Relaxed structures: BaSr2Nb3O9

Biaxial strain was applied to BaSr2Nb3O9 in the (001) plane. Positive strain is tensile. The atoms and the rest of the lattice relaxed, so that the only stress is the imposed one.

BaSr2Nb3O9 (P4/mmm), -0.75% biaxial strain in the (001) plane, relaxed in PBEsol (VASP):
{"group": "P4/mmm", "cell": {"a": 4.01, "c": 12.174}, "sites": [["Ba", "1d", 0.5, 0.5, 0.5], ["Nb", "1a", 0, 0, 0], ["Nb", "2g", 0, 0, 0.3303], ["O", "1b", 0, 0, 0.5], ["O", "2f", 0, 0.5, 0], ["O", "2g", 0, 0, 0.1649], ["O", "4i", 0, 0.5, 0.3277], ["Sr", "2h", 0.5, 0.5, 0.1658]]}

BaSr2Nb3O9 (P4/mmm), -1.5% biaxial strain in the (001) plane, relaxed in PBEsol (VASP):
{"group": "P4/mmm", "cell": {"a": 3.979, "c": 12.233}, "sites": [["Ba", "1d", 0.5, 0.5, 0.5], ["Nb", "1a", 0, 0, 0], ["Nb", "2g", 0, 0, 0.3302], ["O", "1b", 0, 0, 0.5], ["O", "2f", 0, 0.5, 0], ["O", "2g", 0, 0, 0.1649], ["O", "4i", 0, 0.5, 0.3276], ["Sr", "2h", 0.5, 0.5, 0.1657]]}

BaSr2Nb3O9 (P4/mmm), -2.25% biaxial strain in the (001) plane, relaxed in PBEsol (VASP):
{"group": "P4/mmm", "cell": {"a": 3.949, "c": 12.289}, "sites": [["Ba", "1d", 0.5, 0.5, 0.5], ["Nb", "1a", 0, 0, 0], ["Nb", "2g", 0, 0, 0.33], ["O", "1b", 0, 0, 0.5], ["O", "2f", 0, 0.5, 0], ["O", "2g", 0, 0, 0.1648], ["O", "4i", 0, 0.5, 0.3276], ["Sr", "2h", 0.5, 0.5, 0.1657]]}

BaSr2Nb3O9 (P4/mmm), -2.25% biaxial strain in the (001) plane, other dimensions held, relaxed in PBEsol (VASP):
{"group": "P4/mmm", "cell": {"a": 3.949, "c": 12.115}, "sites": [["Ba", "1d", 0.5, 0.5, 0.5], ["Nb", "1a", 0, 0, 0], ["Nb", "2g", 0, 0, 0.3303], ["O", "1b", 0, 0, 0.5], ["O", "2f", 0, 0.5, 0], ["O", "2g", 0, 0, 0.1649], ["O", "4i", 0, 0.5, 0.3275], ["Sr", "2h", 0.5, 0.5, 0.1657]]}
